Relaxed structures: TaB2

In TaB2, every Ta atom was replaced by V or Nb. Each began in the structure of TaB2, and the atoms and the lattice relaxed within its symmetry.

VB2 (P6/mmm), held on the lattice of TaB2, relaxed in PBE (VASP):
{"group": "P6/mmm", "cell": {"a": 3.101, "c": 3.326}, "sites": [["B", "2d", "1/3", "2/3", 0.5], ["V", "1a", 0, 0, 0]]}

VB2 (P6/mmm), held on the lattice of TaB2, relaxed in r2SCAN (VASP):
{"group": "P6/mmm", "cell": {"a": 3.094, "c": 3.308}, "sites": [["B", "2d", "1/3", "2/3", 0.5], ["V", "1a", 0, 0, 0]]}
